Relaxed structures: Ga2Al2N3P

Biaxial strain was applied to Ga2Al2N3P in the (0001) plane. Positive strain is tensile. Indices refer to the conventional cell of the ordered crystal (P3m1). The atoms and the rest of the lattice relaxed, so that the only stress is the imposed one.

Ga2Al2N3P (P3m1), relaxed in rev-vdW-DF2 (VASP):
{"group": "P3m1", "cell": {"a": 3.306, "c": 10.943}, "sites": [["Al", "1a", 0, 0, 0.2649], ["Al", "1c", "2/3", "1/3", 0.4877], ["Ga", "1a", 0, 0, 0.7175], ["Ga", "1c", "2/3", "1/3", 0.0369], ["N", "1a", 0, 0, 0.4388], ["N", "1c", "2/3", "1/3", 0.2177], ["N", "1c", "2/3", "1/3", 0.6622], ["P", "1a", 0, 0, 0.9344]]}

Ga2Al2N3P (P3m1), relaxed in vdW-DF2 (VASP):
{"group": "P3m1", "cell": {"a": 3.375, "c": 11.181}, "sites": [["Al", "1a", 0, 0, 0.2663], ["Al", "1c", "2/3", "1/3", 0.4879], ["Ga", "1a", 0, 0, 0.7182], ["Ga", "1c", "2/3", "1/3", 0.0358], ["N", "1a", 0, 0, 0.4379], ["N", "1c", "2/3", "1/3", 0.2183], ["N", "1c", "2/3", "1/3", 0.66], ["P", "1a", 0, 0, 0.9356]]}

Ga2Al2N3P (P3m1), relaxed in LAK (VASP):
{"group": "P3m1", "cell": {"a": 3.323, "c": 10.923}, "sites": [["Al", "1a", 0, 0, 0.2654], ["Al", "1c", "2/3", "1/3", 0.4881], ["Ga", "1a", 0, 0, 0.7185], ["Ga", "1c", "2/3", "1/3", 0.0346], ["N", "1a", 0, 0, 0.4391], ["N", "1c", "2/3", "1/3", 0.2174], ["N", "1c", "2/3", "1/3", 0.662], ["P", "1a", 0, 0, 0.935]]}

Ga2Al2N3P (P3m1), relaxed in HSE12s (our DFT code):
{"group": "P3m1", "cell": {"a": 3.288, "c": 10.796}, "sites": [["Al", "1a", 0, 0, 0.2651], ["Al", "1c", "2/3", "1/3", 0.4874], ["Ga", "1a", 0, 0, 0.7166], ["Ga", "1c", "2/3", "1/3", 0.0367], ["N", "1a", 0, 0, 0.4392], ["N", "1c", "2/3", "1/3", 0.2181], ["N", "1c", "2/3", "1/3", 0.6621], ["P", "1a", 0, 0, 0.9348]]}

Ga2Al2N3P (P3m1), relaxed in LDA (CP2K):
{"group": "P3m1", "cell": {"a": 3.269, "c": 10.806}, "sites": [["Al", "1a", 0, 0, 0.2651], ["Al", "1c", "2/3", "1/3", 0.4875], ["Ga", "1a", 0, 0, 0.7173], ["Ga", "1c", "2/3", "1/3", 0.0369], ["N", "1a", 0, 0, 0.439], ["N", "1c", "2/3", "1/3", 0.218], ["N", "1c", "2/3", "1/3", 0.6622], ["P", "1a", 0, 0, 0.9341]]}

Ga2Al2N3P (P3m1), -0.8% biaxial strain in the (0001) plane, relaxed in r2SCAN (our DFT code):
{"group": "P3m1", "cell": {"a": 3.271, "c": 10.897}, "sites": [["Al", "1a", 0, 0, 0.2649], ["Al", "1c", "2/3", "1/3", 0.4882], ["Ga", "1a", 0, 0, 0.7183], ["Ga", "1c", "2/3", "1/3", 0.0367], ["N", "1a", 0, 0, 0.4385], ["N", "1c", "2/3", "1/3", 0.2169], ["N", "1c", "2/3", "1/3", 0.6622], ["P", "1a", 0, 0, 0.9343]]}

Ga2Al2N3P (P3m1), -0.8% biaxial strain in the (0001) plane, relaxed in PBEsol (our DFT code):
{"group": "P3m1", "cell": {"a": 3.265, "c": 10.932}, "sites": [["Al", "1a", 0, 0, 0.2651], ["Al", "1c", "2/3", "1/3", 0.488], ["Ga", "1a", 0, 0, 0.7175], ["Ga", "1c", "2/3", "1/3", 0.038], ["N", "1a", 0, 0, 0.4386], ["N", "1c", "2/3", "1/3", 0.2172], ["N", "1c", "2/3", "1/3", 0.6623], ["P", "1a", 0, 0, 0.9334]]}

Ga2Al2N3P (P3m1), -0.8% biaxial strain in the (0001) plane, relaxed in rev-vdW-DF2 (VASP):
{"group": "P3m1", "cell": {"a": 3.28, "c": 10.991}, "sites": [["Al", "1a", 0, 0, 0.2652], ["Al", "1c", "2/3", "1/3", 0.4881], ["Ga", "1a", 0, 0, 0.718], ["Ga", "1c", "2/3", "1/3", 0.0375], ["N", "1a", 0, 0, 0.4384], ["N", "1c", "2/3", "1/3", 0.2173], ["N", "1c", "2/3", "1/3", 0.6618], ["P", "1a", 0, 0, 0.9337]]}

Ga2Al2N3P (P3m1), -0.8% biaxial strain in the (0001) plane, relaxed in vdW-DF2 (VASP):
{"group": "P3m1", "cell": {"a": 3.348, "c": 11.22}, "sites": [["Al", "1a", 0, 0, 0.2665], ["Al", "1c", "2/3", "1/3", 0.4881], ["Ga", "1a", 0, 0, 0.7184], ["Ga", "1c", "2/3", "1/3", 0.0364], ["N", "1a", 0, 0, 0.4377], ["N", "1c", "2/3", "1/3", 0.2182], ["N", "1c", "2/3", "1/3", 0.6597], ["P", "1a", 0, 0, 0.935]]}

Ga2Al2N3P (P3m1), -0.8% biaxial strain in the (0001) plane, relaxed in HSE06 (our DFT code):
{"group": "P3m1", "cell": {"a": 3.272, "c": 10.88}, "sites": [["Al", "1a", 0, 0, 0.2651], ["Al", "1c", "2/3", "1/3", 0.4879], ["Ga", "1a", 0, 0, 0.7176], ["Ga", "1c", "2/3", "1/3", 0.037], ["N", "1a", 0, 0, 0.4388], ["N", "1c", "2/3", "1/3", 0.2174], ["N", "1c", "2/3", "1/3", 0.662], ["P", "1a", 0, 0, 0.9342]]}

Ga2Al2N3P (P3m1), -0.8% biaxial strain in the (0001) plane, relaxed in LDA (CP2K):
{"group": "P3m1", "cell": {"a": 3.243, "c": 10.858}, "sites": [["Al", "1a", 0, 0, 0.2655], ["Al", "1c", "2/3", "1/3", 0.4879], ["Ga", "1a", 0, 0, 0.7178], ["Ga", "1c", "2/3", "1/3", 0.0376], ["N", "1a", 0, 0, 0.4386], ["N", "1c", "2/3", "1/3", 0.2176], ["N", "1c", "2/3", "1/3", 0.6617], ["P", "1a", 0, 0, 0.9333]]}

Ga2Al2N3P (P3m1), +0.8% biaxial strain in the (0001) plane, relaxed in r2SCAN (our DFT code):
{"group": "P3m1", "cell": {"a": 3.324, "c": 10.802}, "sites": [["Al", "1a", 0, 0, 0.2643], ["Al", "1c", "2/3", "1/3", 0.4873], ["Ga", "1a", 0, 0, 0.7173], ["Ga", "1c", "2/3", "1/3", 0.0355], ["N", "1a", 0, 0, 0.4393], ["N", "1c", "2/3", "1/3", 0.2178], ["N", "1c", "2/3", "1/3", 0.6629], ["P", "1a", 0, 0, 0.9356]]}

Ga2Al2N3P (P3m1), +0.8% biaxial strain in the (0001) plane, relaxed in PBEsol (our DFT code):
{"group": "P3m1", "cell": {"a": 3.318, "c": 10.827}, "sites": [["Al", "1a", 0, 0, 0.2644], ["Al", "1c", "2/3", "1/3", 0.4871], ["Ga", "1a", 0, 0, 0.7164], ["Ga", "1c", "2/3", "1/3", 0.0367], ["N", "1a", 0, 0, 0.4394], ["N", "1c", "2/3", "1/3", 0.2182], ["N", "1c", "2/3", "1/3", 0.663], ["P", "1a", 0, 0, 0.9348]]}

Ga2Al2N3P (P3m1), +0.8% biaxial strain in the (0001) plane, relaxed in rev-vdW-DF2 (VASP):
{"group": "P3m1", "cell": {"a": 3.333, "c": 10.896}, "sites": [["Al", "1a", 0, 0, 0.2646], ["Al", "1c", "2/3", "1/3", 0.4873], ["Ga", "1a", 0, 0, 0.7171], ["Ga", "1c", "2/3", "1/3", 0.0363], ["N", "1a", 0, 0, 0.4391], ["N", "1c", "2/3", "1/3", 0.2181], ["N", "1c", "2/3", "1/3", 0.6625], ["P", "1a", 0, 0, 0.9351]]}

Ga2Al2N3P (P3m1), +0.8% biaxial strain in the (0001) plane, relaxed in vdW-DF2 (VASP):
{"group": "P3m1", "cell": {"a": 3.402, "c": 11.142}, "sites": [["Al", "1a", 0, 0, 0.2661], ["Al", "1c", "2/3", "1/3", 0.4877], ["Ga", "1a", 0, 0, 0.7179], ["Ga", "1c", "2/3", "1/3", 0.0352], ["N", "1a", 0, 0, 0.4382], ["N", "1c", "2/3", "1/3", 0.2185], ["N", "1c", "2/3", "1/3", 0.6603], ["P", "1a", 0, 0, 0.9362]]}

Ga2Al2N3P (P3m1), +0.8% biaxial strain in the (0001) plane, relaxed in HSE06 (our DFT code):
{"group": "P3m1", "cell": {"a": 3.325, "c": 10.783}, "sites": [["Al", "1a", 0, 0, 0.2646], ["Al", "1c", "2/3", "1/3", 0.487], ["Ga", "1a", 0, 0, 0.7165], ["Ga", "1c", "2/3", "1/3", 0.0358], ["N", "1a", 0, 0, 0.4395], ["N", "1c", "2/3", "1/3", 0.2184], ["N", "1c", "2/3", "1/3", 0.6626], ["P", "1a", 0, 0, 0.9355]]}

Ga2Al2N3P (P3m1), +0.8% biaxial strain in the (0001) plane, relaxed in LDA (CP2K):
{"group": "P3m1", "cell": {"a": 3.296, "c": 10.756}, "sites": [["Al", "1a", 0, 0, 0.2648], ["Al", "1c", "2/3", "1/3", 0.4871], ["Ga", "1a", 0, 0, 0.7168], ["Ga", "1c", "2/3", "1/3", 0.0363], ["N", "1a", 0, 0, 0.4393], ["N", "1c", "2/3", "1/3", 0.2185], ["N", "1c", "2/3", "1/3", 0.6625], ["P", "1a", 0, 0, 0.9348]]}

Ga2Al2N3P (P3m1), +1.6% biaxial strain in the (0001) plane, relaxed in r2SCAN (our DFT code):
{"group": "P3m1", "cell": {"a": 3.35, "c": 10.756}, "sites": [["Al", "1a", 0, 0, 0.2641], ["Al", "1c", "2/3", "1/3", 0.4869], ["Ga", "1a", 0, 0, 0.7167], ["Ga", "1c", "2/3", "1/3", 0.035], ["N", "1a", 0, 0, 0.4396], ["N", "1c", "2/3", "1/3", 0.2183], ["N", "1c", "2/3", "1/3", 0.6631], ["P", "1a", 0, 0, 0.9363]]}

Ga2Al2N3P (P3m1), +1.6% biaxial strain in the (0001) plane, relaxed in PBEsol (our DFT code):
{"group": "P3m1", "cell": {"a": 3.344, "c": 10.775}, "sites": [["Al", "1a", 0, 0, 0.2641], ["Al", "1c", "2/3", "1/3", 0.4866], ["Ga", "1a", 0, 0, 0.7159], ["Ga", "1c", "2/3", "1/3", 0.0361], ["N", "1a", 0, 0, 0.4399], ["N", "1c", "2/3", "1/3", 0.2187], ["N", "1c", "2/3", "1/3", 0.6633], ["P", "1a", 0, 0, 0.9355]]}

Ga2Al2N3P (P3m1), +1.6% biaxial strain in the (0001) plane, relaxed in rev-vdW-DF2 (VASP):
{"group": "P3m1", "cell": {"a": 3.36, "c": 10.847}, "sites": [["Al", "1a", 0, 0, 0.2643], ["Al", "1c", "2/3", "1/3", 0.4868], ["Ga", "1a", 0, 0, 0.7166], ["Ga", "1c", "2/3", "1/3", 0.0356], ["N", "1a", 0, 0, 0.4395], ["N", "1c", "2/3", "1/3", 0.2186], ["N", "1c", "2/3", "1/3", 0.6628], ["P", "1a", 0, 0, 0.9358]]}

Ga2Al2N3P (P3m1), +1.6% biaxial strain in the (0001) plane, relaxed in vdW-DF2 (VASP):
{"group": "P3m1", "cell": {"a": 3.429, "c": 11.103}, "sites": [["Al", "1a", 0, 0, 0.2659], ["Al", "1c", "2/3", "1/3", 0.4874], ["Ga", "1a", 0, 0, 0.7177], ["Ga", "1c", "2/3", "1/3", 0.0346], ["N", "1a", 0, 0, 0.4384], ["N", "1c", "2/3", "1/3", 0.2187], ["N", "1c", "2/3", "1/3", 0.6606], ["P", "1a", 0, 0, 0.9368]]}

Ga2Al2N3P (P3m1), +1.6% biaxial strain in the (0001) plane, relaxed in LAK (VASP):
{"group": "P3m1", "cell": {"a": 3.376, "c": 10.838}, "sites": [["Al", "1a", 0, 0, 0.2651], ["Al", "1c", "2/3", "1/3", 0.4875], ["Ga", "1a", 0, 0, 0.7171], ["Ga", "1c", "2/3", "1/3", 0.0334], ["N", "1a", 0, 0, 0.4399], ["N", "1c", "2/3", "1/3", 0.2183], ["N", "1c", "2/3", "1/3", 0.6625], ["P", "1a", 0, 0, 0.9363]]}

Ga2Al2N3P (P3m1), +1.6% biaxial strain in the (0001) plane, relaxed in HSE06 (our DFT code):
{"group": "P3m1", "cell": {"a": 3.351, "c": 10.737}, "sites": [["Al", "1a", 0, 0, 0.2644], ["Al", "1c", "2/3", "1/3", 0.4865], ["Ga", "1a", 0, 0, 0.7158], ["Ga", "1c", "2/3", "1/3", 0.0354], ["N", "1a", 0, 0, 0.4399], ["N", "1c", "2/3", "1/3", 0.2189], ["N", "1c", "2/3", "1/3", 0.6628], ["P", "1a", 0, 0, 0.9362]]}

Ga2Al2N3P (P3m1), +1.6% biaxial strain in the (0001) plane, relaxed in HSE12s (our DFT code):
{"group": "P3m1", "cell": {"a": 3.341, "c": 10.704}, "sites": [["Al", "1a", 0, 0, 0.2647], ["Al", "1c", "2/3", "1/3", 0.4864], ["Ga", "1a", 0, 0, 0.7153], ["Ga", "1c", "2/3", "1/3", 0.0358], ["N", "1a", 0, 0, 0.44], ["N", "1c", "2/3", "1/3", 0.2192], ["N", "1c", "2/3", "1/3", 0.6626], ["P", "1a", 0, 0, 0.9361]]}

Ga2Al2N3P (P3m1), +1.6% biaxial strain in the (0001) plane, relaxed in LDA (CP2K):
{"group": "P3m1", "cell": {"a": 3.322, "c": 10.705}, "sites": [["Al", "1a", 0, 0, 0.2645], ["Al", "1c", "2/3", "1/3", 0.4866], ["Ga", "1a", 0, 0, 0.7162], ["Ga", "1c", "2/3", "1/3", 0.0357], ["N", "1a", 0, 0, 0.4397], ["N", "1c", "2/3", "1/3", 0.219], ["N", "1c", "2/3", "1/3", 0.6628], ["P", "1a", 0, 0, 0.9355]]}

Ga2Al2N3P (P3m1), +1.6% biaxial strain in the (0001) plane, other dimensions held, relaxed in r2SCAN (our DFT code):
{"group": "P3m1", "cell": {"a": 3.35, "c": 10.848}, "sites": [["Al", "1a", 0, 0, 0.2644], ["Al", "1c", "2/3", "1/3", 0.4873], ["Ga", "1a", 0, 0, 0.7172], ["Ga", "1c", "2/3", "1/3", 0.0352], ["N", "1a", 0, 0, 0.4392], ["N", "1c", "2/3", "1/3", 0.2177], ["N", "1c", "2/3", "1/3", 0.6628], ["P", "1a", 0, 0, 0.9363]]}

Ga2Al2N3P (P3m1), +1.6% biaxial strain in the (0001) plane, other dimensions held, relaxed in PBEsol (our DFT code):
{"group": "P3m1", "cell": {"a": 3.344, "c": 10.879}, "sites": [["Al", "1a", 0, 0, 0.2644], ["Al", "1c", "2/3", "1/3", 0.4871], ["Ga", "1a", 0, 0, 0.7163], ["Ga", "1c", "2/3", "1/3", 0.0364], ["N", "1a", 0, 0, 0.4393], ["N", "1c", "2/3", "1/3", 0.218], ["N", "1c", "2/3", "1/3", 0.6629], ["P", "1a", 0, 0, 0.9355]]}

Ga2Al2N3P (P3m1), +1.6% biaxial strain in the (0001) plane, other dimensions held, relaxed in rev-vdW-DF2 (VASP):
{"group": "P3m1", "cell": {"a": 3.36, "c": 10.943}, "sites": [["Al", "1a", 0, 0, 0.2646], ["Al", "1c", "2/3", "1/3", 0.4873], ["Ga", "1a", 0, 0, 0.7169], ["Ga", "1c", "2/3", "1/3", 0.036], ["N", "1a", 0, 0, 0.439], ["N", "1c", "2/3", "1/3", 0.218], ["N", "1c", "2/3", "1/3", 0.6624], ["P", "1a", 0, 0, 0.9358]]}

Ga2Al2N3P (P3m1), +1.6% biaxial strain in the (0001) plane, other dimensions held, relaxed in vdW-DF2 (VASP):
{"group": "P3m1", "cell": {"a": 3.429, "c": 11.181}, "sites": [["Al", "1a", 0, 0, 0.2662], ["Al", "1c", "2/3", "1/3", 0.4877], ["Ga", "1a", 0, 0, 0.7177], ["Ga", "1c", "2/3", "1/3", 0.0349], ["N", "1a", 0, 0, 0.4381], ["N", "1c", "2/3", "1/3", 0.2184], ["N", "1c", "2/3", "1/3", 0.6602], ["P", "1a", 0, 0, 0.9368]]}

Ga2Al2N3P (P3m1), +1.6% biaxial strain in the (0001) plane, other dimensions held, relaxed in HSE06 (our DFT code):
{"group": "P3m1", "cell": {"a": 3.351, "c": 10.829}, "sites": [["Al", "1a", 0, 0, 0.2646], ["Al", "1c", "2/3", "1/3", 0.487], ["Ga", "1a", 0, 0, 0.7165], ["Ga", "1c", "2/3", "1/3", 0.0355], ["N", "1a", 0, 0, 0.4394], ["N", "1c", "2/3", "1/3", 0.2183], ["N", "1c", "2/3", "1/3", 0.6625], ["P", "1a", 0, 0, 0.9362]]}

Ga2Al2N3P (P3m1), +1.6% biaxial strain in the (0001) plane, other dimensions held, relaxed in LDA (CP2K):
{"group": "P3m1", "cell": {"a": 3.322, "c": 10.806}, "sites": [["Al", "1a", 0, 0, 0.2648], ["Al", "1c", "2/3", "1/3", 0.4871], ["Ga", "1a", 0, 0, 0.7167], ["Ga", "1c", "2/3", "1/3", 0.036], ["N", "1a", 0, 0, 0.4392], ["N", "1c", "2/3", "1/3", 0.2183], ["N", "1c", "2/3", "1/3", 0.6625], ["P", "1a", 0, 0, 0.9354]]}
